LiGaS2 (R3m)

LiGaS2 was built from CuGaS2 (Cc; itself made from AgGaS2 by substitution) by relaxing it anew from a structure of space group R3m, then replacing Cu by Li.

How was it computed?
Structure relaxed by PBE in the program VASP. Also run on that structure: mBJ (VASP). Relaxed separately: the machine-learned potential MACE-MPA-0.

Computing times, on virtual CPUs of a shared server
Method | k-points | One run
PBE (VASP) | 9×9×9 | 52 s on 1 CPU
mBJ (VASP) | 9×9×9 | 3.4 min on 1 CPU
MACE-MPA-0 | n/a | under 1 s on 1 CPU
One run is the wall time to compute the 4-atom cell from scratch, at fixed geometry with those k-points, plus any analysis of its bands, orbitals and charges, which differs between methods.

The formation energy's elemental references include the S8 molecule. In PBE, the valence edge lies off the points of symmetry and was only roughly located, which at times puts the hole mass 10% or more off.

What does the calculation predict?
Property | PBE | mBJ | MACE-MPA-0
Band gap (eV) | 1.27 | 2.49 | n/a
Formation energy (eV/atom) | −0.847 | n/a | −0.859
Volume per atom (Å³) | 18.27 | n/a | 18.14
Harmonic-mean electron mass (m_e) | 0.376 | 0.458 | n/a
Harmonic-mean hole mass (m_e) | 0.63 | 0.75 | n/a

In PBE the gap is indirect; the valence edge is mainly S p; the conduction edge is mainly Ga s and S p.

What has been measured?
A sample of this composition has been made, with a cell that fits Pna21 (quoted by Vu et al., 2020).

What is known of its stability?
At 0 K, PBE finds almost no stiffness against one strain, though PBEsol+D3 in the program GPAW finds no imaginary vibration at the zone centre.

Where are the atoms?
The crystal is trigonal (R3m). Its primitive cell in JSON:
{"lattice_angstrom": [[1.8016, 3.1205, 0.0], [-1.8016, 3.1205, 0.0], [0.0, -2.0803, 6.4993]], "species": ["S", "S", "Li", "Ga"], "fractional": [[0.268, 0.268, 0.804], [0.7428, 0.7428, 0.2283], [0.1441, 0.1441, 0.4323], [0.9981, 0.9981, 0.9944]]}